RuMoAl10 (P312)

This crystal was built from WMoAl10 (P312; itself made from MoAl5 by substitution) by replacing W by Ru.

How was it computed?
PBEsol: plane-wave DFT (GPAW), gave the structure
MACE-MPA-0: machine-learned potential, relaxed for itself

Computing times, on virtual CPUs of a shared server
Method | k-points | One run
PBEsol (GPAW) | 8×8×4 | 3 min on 2 CPUs
r2SCAN (VASP) | 8×8×4 | not given
MACE-MPA-0 | n/a | under 1 s on 1 CPU
One run is the wall time to compute the 12-atom cell from scratch, at fixed geometry with those k-points, plus any analysis of its bands, orbitals and charges, which differs between methods.

The density of states is a broadened average over interpolated bands, and can be 20% or more from the value at the Fermi level itself.

Where are the atoms?
{"space_group": "P312 (No. 149)", "abc_angstrom": [4.852, 4.852, 8.799], "angles": [90, 90, 120], "sites": [["Al", "6l", 0.0017, 0.3453, 0.2491], ["Al", "1b", 0, 0, 0.5], ["Al", "1e", 0.6667, 0.3333, 0], ["Al", "1a", 0, 0, 0], ["Al", "1d", 0.3333, 0.6667, 0.5], ["Mo", "1f", 0.6667, 0.3333, 0.5], ["Ru", "1c", 0.3333, 0.6667, 0]]}

What is known of its stability?
At 0 K, MACE-MPA-0 finds no imaginary vibration in a supercell of 48 atoms.

What does the calculation predict?
Formation energy (eV/atom): PBEsol gives −0.250, MACE-MPA-0 gives −0.256
Volume per atom (Å³): PBEsol gives 14.95, MACE-MPA-0 gives 14.94
Bulk modulus (GPa): MACE-MPA-0 gives 136
Density of states within 0.4 eV of E_F (states/eV per atom): PBEsol gives 0.28

It has no band gap in PBEsol.